Crystal record: Sc5PdIn4 (P4/mmm)

This crystal was modelled from Sc5PdGa4 (P4/mmm) by replacing Ga by Ge, then replacing Ge by In.

The geometry is from r2SCAN (our DFT code, 500 eV cutoff) under symmetry constraints. Single-point runs followed with the hybrid HSE06 (our DFT code). Values from PBEsol (our DFT code) and the machine-learned potential PET-OMAD-S follow a separate relaxation.

Computing times, on virtual CPUs of a shared AMD EPYC server
Method | k-points | One run
r2SCAN (our DFT code) | 10×10×2 | 59 s on 1 CPU
r2SCAN (GPAW) | 10×10×2 | not given
PBEsol (our DFT code) | 10×10×2 | 52 s on 1 CPU
r2SCAN+SOC (our DFT code) | 10×10×2 | 80 s on 2 CPUs
HISS (our DFT code) | 10×10×2 | 48 s on 8 CPUs
HSE06 (our DFT code) | 10×10×2 | 42 s on 8 CPUs
PET-OMAD-S | n/a | under 1 s on 1 CPU
PBEsol+DMFT (w2dynamics) | 10×10×2 | not given
One run is the wall time to compute the 10-atom cell from scratch, at fixed geometry with those k-points, plus any analysis of its bands, orbitals and charges, which differs between methods. DMFT's k-points and times are for primitive cells, which can have fewer atoms, and one run covers its bands and all the iterations of its loop.

HSE06 tends to make a metal's bands too wide and its moments too large, so a GGA is often nearer to measurement. The density of states is a broadened average over interpolated bands, and can be 20% or more from the value at the Fermi level itself. A review of the runs doubts the density of states, as the average over energy may be far from the value at the Fermi level itself, and can even change the other way.

Property | Method and value
Formation energy (eV/atom) | r2SCAN gives −0.624, PBEsol gives −0.578, PET-OMAD-S gives −0.582
Volume per atom (Å³) | r2SCAN gives 21.52, PBEsol gives 20.85, PET-OMAD-S gives 20.80
Bulk modulus (GPa) | PET-OMAD-S gives 75
Density of states at E_F (states/eV per atom) | r2SCAN gives 0.72, HSE06 gives 0.47, PBEsol gives 0.81
Highest phonon at Γ (cm⁻¹) | PBEsol gives 247, PET-OMAD-S gives 230

It has no band gap in r2SCAN, and the states at the Fermi level are mainly Sc d. It has none in HISS or HSE06 either. Dynamical mean-field theory (PBEsol+DMFT in w2dynamics; U = 5.1 eV and J = 0.7 eV on Pd d) describes the paramagnet at 600 K. Such results depend on U and J. The paramagnet is a Fermi liquid. It has a mass enhancement of 1.0 and no large unscreened d moment.

At 0 K, PBEsol finds no imaginary vibration at the zone centre.

The crystal is tetragonal (P4/mmm). Its primitive cell in POSCAR format:
Sc5PdIn4
1.0
3.2751 0 0
0 3.2751 0
0 0 20.0667
Sc In Pd
5 4 1
Direct
0 0 0
0 0 0.2098
0 0 0.7902
0 0 0.4189
0 0 0.5811
0.5 0.5 0.1048
0.5 0.5 0.8952
0.5 0.5 0.3134
0.5 0.5 0.6866
0.5 0.5 0.5